Orthorhombic Eu3Rh8B6 from first principles

The starting structure is Materials Project mp-672322.

VASP relaxed the atoms and the lattice in PBE+U, with PBE PAW potentials (B, Rh_pv, Eu), a 520 eV cutoff, Gaussian smearing of 0.1 eV, U = 6 eV on Eu f and 6×6×6 k-points along the computed cell's own vectors. The spins are collinear and spin–orbit coupling is left out, so no moment has an orbital part. An atom's moment is the part within a sphere round it, so the atoms' moments needn't add up to the cell's. In a test, a search of spin orders like the one below ended with antiparallel spins for three in four known antiferromagnets, and with parallel ones for seven in eight ferromagnets.

Computing times, on virtual CPUs of a shared Intel Xeon server
Method | k-points | Work | Runs | Total CPU time
PBE+U (VASP) | 6×6×6 | 1 cell of 17 atoms, relaxed | 5 | 27 h
A total includes any relaxation, mostly from another method's geometry, and further runs for band edges, spin states, other properties or references, whose cells and meshes can differ.

The PBE+U formation energy is against the pure elements, each relaxed by the same method, and has no fitted corrections. In a test on known compounds, such values lay typically 0.05 eV per atom from measured enthalpies, and over 0.18 in one case of ten. It doesn't show whether the crystal is stable against other compounds.

The crystal is orthorhombic (Fmmm). Its 17-atom cell in JSON:
{"lattice_angstrom": [[5.588, 0.0, 0.0], [-2.794, -4.9963, 0.0], [-2.794, 0.0, -8.5669]], "species": ["B", "B", "B", "B", "B", "B", "Rh", "Rh", "Rh", "Rh", "Rh", "Rh", "Rh", "Rh", "Eu", "Eu", "Eu"], "fractional": [[0.1648, 0.3296, 0.0], [0.3334, 0.3272, 0.3397], [0.0062, 0.6728, 0.3397], [0.9938, 0.3272, 0.6603], [0.6666, 0.6728, 0.6603], [0.8352, 0.6704, 0.0], [0.0845, 0.5, 0.1691], [0.9155, 0.5, 0.8309], [0.25, 0.5, 0.5], [0.913, 0.0, 0.8261], [0.087, 0.0, 0.1739], [0.5845, 0.5, 0.1691], [0.4155, 0.5, 0.8309], [0.75, 0.5, 0.5], [0.6832, 0.0, 0.3664], [0.5, 0.0, 0.0], [0.3168, 0.0, 0.6336]]}

Spin moments in μB, in the same order of atoms:
PBE+U: −0.01 −0.01 −0.01 −0.01 −0.01 −0.01 −0.05 −0.05 −0.02 −0.04 −0.04 −0.05 −0.05 −0.02 6.71 6.71 6.71

Property | Method and value
Net spin moment of the 17-atom cell | PBE+U gives 20.81 μB
Formation energy | PBE+U gives −0.581 eV/atom
Volume | PBE+U gives 14.07 Å³ per atom

In PBE+U the state given has parallel spins, and no gap or one of under 0.1 eV. Its spins started with sizes of 7 μB on Eu. The crystal was first relaxed from a start with parallel spins, and two other patterns of signs were then tried at that geometry. The first state is the one given. The nearest other had antiparallel spins that don't cancel, with a net moment of 6.85 μB for this cell, and lay 10 meV per atom of Eu above it. So small a difference leaves the true order open. The relaxation kept the symmetry of the atoms and their starting spins. Any distortions of under 0.02 Å were then averaged out.

The measured lattice constant a is 5.537 Å (Jung, 1990), while PBE+U gives 5.588 Å. The measured lattice constant b is 9.847 Å (Jung, 1990), while PBE+U gives 9.993 Å. The measured lattice constant c is 17.099 Å (Jung, 1990), while PBE+U gives 17.134 Å.